Relaxed structures from a DFT study of Zr on Mo's site in MoTe2 (P63/mmc)

They can include metastable forms and reference structures, such as a clean host or a free molecule. Learned potentials proposed many of the starting structures, and made any amorphous part.

A periodic cell (Mo17Te36Zr, charge +2, net moment 2 μB), relaxed in HSE06:
54
Lattice="10.6266 0 0 5.3133 9.2029 0 0 0 14.1809" pbc="T T T"
Te 1.887 0.955 1.769
Te 5.321 1 1.776
Te 8.757 0.966 1.776
Te 10.626 4.232 1.768
Te 8.886 7.178 1.782
Te 12.381 7.18 1.776
Te 3.523 4.081 1.865
Te 7.094 4.085 1.864
Te 5.313 7.169 1.866
Mo 3.632 1.982 3.618
Mo 6.994 1.986 3.615
Zr 10.633 2.05 3.586
Mo 5.303 5.105 3.609
Mo 8.852 5.223 3.615
Mo 12.389 5.224 3.618
Mo 7.18 8.125 3.614
Mo 14.071 8.132 3.617
Mo 10.633 8.184 3.614
Te 1.868 0.967 5.424
Te 5.324 1.002 5.442
Te 8.782 0.982 5.417
Te 3.524 4.082 5.353
Te 7.095 4.085 5.351
Te 10.625 4.208 5.425
Te 5.314 7.173 5.35
Te 8.884 7.177 5.437
Te 12.382 7.181 5.443
Te 3.539 2.044 8.802
Te 7.083 2.044 8.804
Te 10.625 2.045 8.801
Te 5.31 5.112 8.797
Te 8.855 5.111 8.803
Te 12.394 5.111 8.803
Te 7.083 8.181 8.804
Te 10.625 8.18 8.809
Te 14.168 8.181 8.804
Mo 1.775 1.028 10.563
Mo 5.317 1.028 10.56
Mo 8.861 1.027 10.562
Mo 3.548 4.094 10.559
Mo 7.086 4.096 10.558
Mo 10.631 4.094 10.563
Mo 5.318 7.16 10.559
Mo 8.858 7.16 10.561
Mo 12.403 7.161 10.56
Te 3.543 2.047 12.337
Te 7.085 2.047 12.336
Te 10.626 2.044 12.341
Te 5.313 5.112 12.338
Te 8.852 5.111 12.337
Te 12.4 5.112 12.337
Te 7.083 8.178 12.337
Te 10.627 8.18 12.335
Te 14.17 8.178 12.336

A periodic cell (Mo17Te36Zr, charge +2), relaxed in DD-RSH-CAM:
54
Lattice="10.6266 0 0 5.3133 9.2029 0 0 0 14.1809" pbc="T T T"
Te 8.785 0.982 1.687
Te 1.874 0.964 1.796
Te 5.374 1.028 1.824
Te 7.084 4.091 1.828
Te 10.635 4.213 1.798
Te 5.314 7.165 1.822
Te 12.428 7.216 1.815
Te 3.527 4.091 1.878
Te 8.857 7.155 1.866
Mo 3.613 1.984 3.621
Zr 10.527 1.991 3.603
Mo 7.111 2.068 3.634
Mo 5.332 5.134 3.626
Mo 8.813 5.091 3.631
Mo 12.376 5.221 3.623
Mo 7.054 8.141 3.633
Mo 10.678 8.207 3.626
Mo 14.193 8.18 3.633
Te 3.531 4.089 5.339
Te 1.862 0.972 5.412
Te 5.37 1.032 5.41
Te 7.083 4.097 5.405
Te 10.633 4.194 5.412
Te 5.317 7.162 5.41
Te 8.864 7.162 5.361
Te 12.43 7.208 5.419
Te 8.812 0.995 5.526
Te 3.53 2.037 8.79
Te 7.076 2.04 8.798
Te 10.621 2.039 8.794
Te 5.3 5.104 8.79
Te 8.847 5.105 8.792
Te 12.384 5.104 8.794
Te 7.074 8.175 8.794
Te 10.614 8.172 8.792
Te 14.162 8.177 8.798
Mo 5.31 1.02 10.546
Mo 3.539 4.088 10.548
Mo 7.082 4.094 10.548
Mo 5.313 7.151 10.549
Mo 8.852 7.156 10.549
Mo 12.396 7.159 10.546
Mo 1.771 1.022 10.554
Mo 8.855 1.024 10.552
Mo 10.624 4.088 10.553
Te 3.541 2.038 12.335
Te 7.076 2.043 12.33
Te 10.622 2.039 12.339
Te 5.305 5.104 12.335
Te 8.849 5.108 12.334
Te 12.393 5.109 12.332
Te 7.079 8.172 12.334
Te 10.621 8.175 12.332
Te 14.165 8.172 12.33

A periodic cell (Mo17Te36Zr, net moment 2 μB), relaxed in DD-RSH-CAM:
54
Lattice="10.6266 0 0 5.3133 9.2029 0 0 0 14.1809" pbc="T T T"
Te 1.877 0.959 1.724
Te 5.342 1.015 1.736
Te 8.771 0.979 1.699
Te 10.625 4.217 1.697
Te 8.888 7.143 1.72
Te 12.376 7.187 1.719
Te 3.513 4.087 1.803
Te 7.081 4.093 1.768
Te 5.315 7.181 1.807
Mo 3.623 1.986 3.543
Mo 7.058 2.049 3.543
Zr 10.599 2.065 3.543
Mo 5.302 5.105 3.543
Mo 8.82 5.142 3.543
Mo 12.372 5.22 3.543
Mo 7.193 8.12 3.543
Mo 10.624 8.173 3.543
Mo 14.086 8.157 3.544
Te 5.343 1.013 5.35
Te 3.514 4.085 5.283
Te 7.081 4.093 5.318
Te 5.317 7.181 5.28
Te 1.878 0.958 5.361
Te 8.771 0.977 5.387
Te 10.625 4.214 5.39
Te 8.889 7.141 5.365
Te 12.377 7.184 5.367
Te 3.543 2.044 8.856
Te 7.084 2.046 8.858
Te 10.628 2.043 8.854
Te 5.31 5.113 8.852
Te 8.854 5.109 8.858
Te 12.398 5.112 8.857
Te 7.085 8.177 8.857
Te 10.627 8.18 8.856
Te 14.169 8.179 8.857
Mo 1.776 1.026 10.631
Mo 5.317 1.027 10.631
Mo 8.862 1.028 10.631
Mo 3.549 4.095 10.631
Mo 7.083 4.097 10.631
Mo 10.632 4.092 10.631
Mo 5.317 7.158 10.631
Mo 8.861 7.161 10.63
Mo 12.402 7.162 10.631
Te 3.542 2.045 12.406
Te 7.085 2.047 12.404
Te 10.628 2.043 12.409
Te 5.31 5.113 12.41
Te 8.854 5.11 12.403
Te 12.398 5.113 12.405
Te 7.084 8.178 12.405
Te 10.626 8.18 12.405
Te 14.168 8.179 12.404

A periodic cell (Mo17Te36Zr, charge -1, net moment 1 μB), relaxed in DD-RSH-CAM:
54
Lattice="10.6266 0 0 5.3133 9.2029 0 0 0 14.1809" pbc="T T T"
Te 1.86 0.969 1.718
Te 8.762 0.977 1.716
Te 10.618 4.205 1.68
Te 8.883 7.148 1.731
Te 12.371 7.151 1.742
Te 5.31 1.018 1.757
Te 3.53 4.092 1.786
Te 7.086 4.092 1.778
Te 5.314 7.188 1.81
Mo 3.574 2.03 3.544
Mo 7.038 2.037 3.544
Zr 10.617 2.09 3.544
Mo 5.309 5.116 3.544
Mo 8.831 5.152 3.544
Mo 12.387 5.153 3.544
Mo 7.187 8.134 3.544
Mo 10.617 8.165 3.544
Mo 14.074 8.151 3.544
Te 5.31 1.016 5.33
Te 3.53 4.092 5.301
Te 7.086 4.092 5.309
Te 12.372 7.15 5.345
Te 5.315 7.188 5.279
Te 1.861 0.968 5.369
Te 8.762 0.976 5.372
Te 10.619 4.202 5.407
Te 8.884 7.146 5.356
Te 3.543 2.045 8.857
Te 7.083 2.045 8.857
Te 10.626 2.045 8.853
Te 5.313 5.114 8.851
Te 8.853 5.111 8.857
Te 12.399 5.111 8.856
Te 7.084 8.178 8.856
Te 10.626 8.181 8.855
Te 14.168 8.179 8.856
Mo 1.775 1.026 10.631
Mo 5.317 1.026 10.633
Mo 8.861 1.026 10.632
Mo 3.55 4.095 10.632
Mo 7.084 4.096 10.632
Mo 10.631 4.093 10.633
Mo 5.317 7.158 10.632
Mo 8.86 7.161 10.631
Mo 12.401 7.161 10.631
Te 3.541 2.045 12.408
Te 7.084 2.045 12.408
Te 10.627 2.043 12.411
Te 5.313 5.114 12.413
Te 8.853 5.111 12.407
Te 12.4 5.112 12.407
Te 7.084 8.178 12.407
Te 10.627 8.179 12.409
Te 14.168 8.178 12.407

A periodic cell (Mo17Te36Zr, charge -2), relaxed in DD-RSH-CAM:
54
Lattice="10.6266 0 0 5.3133 9.2029 0 0 0 14.1809" pbc="T T T"
Te 1.849 0.978 1.685
Te 5.319 1.014 1.727
Te 8.781 0.98 1.691
Te 10.626 4.184 1.685
Te 12.393 7.168 1.731
Te 3.524 4.079 1.786
Te 7.097 4.084 1.773
Te 5.315 7.172 1.775
Te 8.865 7.165 1.756
Mo 3.579 1.992 3.526
Mo 7.041 2.015 3.525
Zr 10.624 2.039 3.531
Mo 5.315 5.112 3.526
Mo 8.866 5.143 3.526
Mo 12.37 5.166 3.526
Mo 7.117 8.171 3.527
Mo 10.636 8.186 3.526
Mo 14.124 8.156 3.526
Te 5.32 1.013 5.324
Te 3.525 4.08 5.265
Te 7.097 4.084 5.277
Te 5.315 7.17 5.279
Te 8.867 7.164 5.296
Te 12.393 7.167 5.321
Te 1.854 0.975 5.37
Te 8.778 0.977 5.364
Te 10.627 4.18 5.367
Te 3.545 2.045 8.847
Te 7.083 2.045 8.849
Te 10.627 2.046 8.844
Te 5.312 5.112 8.839
Te 8.853 5.112 8.846
Te 12.399 5.112 8.846
Te 7.082 8.176 8.845
Te 10.625 8.18 8.846
Te 14.17 8.179 8.846
Mo 1.776 1.024 10.623
Mo 5.316 1.025 10.627
Mo 8.86 1.026 10.625
Mo 3.549 4.095 10.626
Mo 7.083 4.096 10.626
Mo 10.63 4.095 10.626
Mo 5.317 7.155 10.626
Mo 8.858 7.16 10.625
Mo 12.401 7.161 10.624
Te 3.542 2.044 12.405
Te 7.085 2.045 12.405
Te 10.628 2.044 12.405
Te 5.313 5.111 12.412
Te 8.853 5.112 12.405
Te 12.399 5.112 12.404
Te 7.083 8.178 12.404
Te 10.626 8.178 12.406
Te 14.17 8.178 12.403

A periodic cell (Mo17Te36Zr, charge +2, net moment 2 μB), relaxed in DD-RSH-CAM:
54
Lattice="10.6266 0 0 5.3133 9.2029 0 0 0 14.1809" pbc="T T T"
Te 1.89 0.954 1.797
Te 5.32 1.001 1.81
Te 8.748 0.961 1.8
Te 10.626 4.237 1.794
Te 8.888 7.18 1.815
Te 12.38 7.18 1.81
Te 3.518 4.078 1.906
Te 7.097 4.082 1.901
Te 5.312 7.172 1.901
Zr 10.631 2.055 3.612
Mo 5.304 5.106 3.648
Mo 3.636 1.981 3.661
Mo 6.996 1.987 3.657
Mo 8.848 5.225 3.656
Mo 12.391 5.227 3.662
Mo 7.176 8.119 3.655
Mo 14.076 8.131 3.658
Mo 10.633 8.186 3.655
Te 3.522 4.079 5.387
Te 7.099 4.083 5.388
Te 5.314 7.175 5.389
Te 1.863 0.971 5.457
Te 5.326 1.002 5.484
Te 8.785 0.983 5.454
Te 10.626 4.203 5.462
Te 8.886 7.178 5.48
Te 12.385 7.183 5.485
Te 3.538 2.043 8.764
Te 7.083 2.043 8.766
Te 10.624 2.044 8.763
Te 5.309 5.111 8.757
Te 8.855 5.11 8.766
Te 12.393 5.11 8.764
Te 7.081 8.181 8.766
Te 10.624 8.18 8.772
Te 14.168 8.182 8.766
Mo 1.774 1.028 10.524
Mo 5.317 1.029 10.521
Mo 8.862 1.027 10.525
Mo 3.548 4.095 10.518
Mo 7.085 4.096 10.518
Mo 10.631 4.094 10.525
Mo 5.318 7.159 10.519
Mo 8.857 7.161 10.521
Mo 12.403 7.16 10.521
Te 3.544 2.047 12.304
Te 7.084 2.047 12.304
Te 10.627 2.044 12.311
Te 5.313 5.111 12.305
Te 8.852 5.112 12.303
Te 12.402 5.112 12.304
Te 7.083 8.177 12.304
Te 10.627 8.18 12.302
Te 14.171 8.177 12.304
